Computed properties of CuAu2Zn3 (P4/mmm)

This crystal was built from NiAu2Zn3 (P4/mmm) by replacing Ni by Cu.

Method
r2SCAN: meta-GGA DFT, gave the structure
HSE06: hybrid DFT, relaxed for itself
PBEsol: plane-wave DFT, relaxed for itself
SevenNet-0: machine-learned potential, relaxed for itself

Computing times, on virtual CPUs of a shared AMD EPYC server
Method | k-points | One run
r2SCAN | 13×13×4 | 54 s on 1 CPU
PBEsol | 13×13×4 | 40 s on 1 CPU
r2SCAN+rVV10 | 13×13×4 | 36 s on 1 CPU
HSE06 | 11×11×3 | 67 s on 4 CPUs
SevenNet-0 | n/a | under 1 s on 1 CPU
One run is the wall time to compute the 6-atom cell from scratch, at fixed geometry with those k-points, plus any analysis of its bands, orbitals and charges, which differs between methods.

HSE06 tends to make a metal's bands too wide and its moments too large, so a GGA is often nearer to measurement. The density of states is a broadened average over interpolated bands, and can be 20% or more from the value at the Fermi level itself.

Structure
The crystal is tetragonal, P4/mmm (No. 123), with a = 3.092 Å, c = 9.145 Å. Its sites are Cu 1a (0, 0, 0); Zn 1d (1/2, 1/2, 1/2), 2h (1/2, 1/2, 0.146); Au 2g (0, 0, 0.321).

Properties
Formation energy (eV/atom): r2SCAN gives −0.176, HSE06 gives −0.207, PBEsol gives −0.179, SevenNet-0 gives −0.178
Volume per atom (Å³): r2SCAN gives 14.57, HSE06 gives 14.96, PBEsol gives 14.33, SevenNet-0 gives 15.21
Bulk modulus (GPa): PBEsol gives 140
Density of states at E_F (states/eV per atom): r2SCAN gives 0.23, HSE06 gives 0.21, PBEsol gives 0.24
Highest phonon at Γ (cm⁻¹): r2SCAN gives 187, HSE06 gives 180, PBEsol gives 190, SevenNet-0 gives 155

It has no band gap in r2SCAN. It has none in HSE06 either.

Stability
At 0 K, r2SCAN finds no imaginary vibration at the zone centre, though SevenNet-0 finds almost no stiffness against one strain.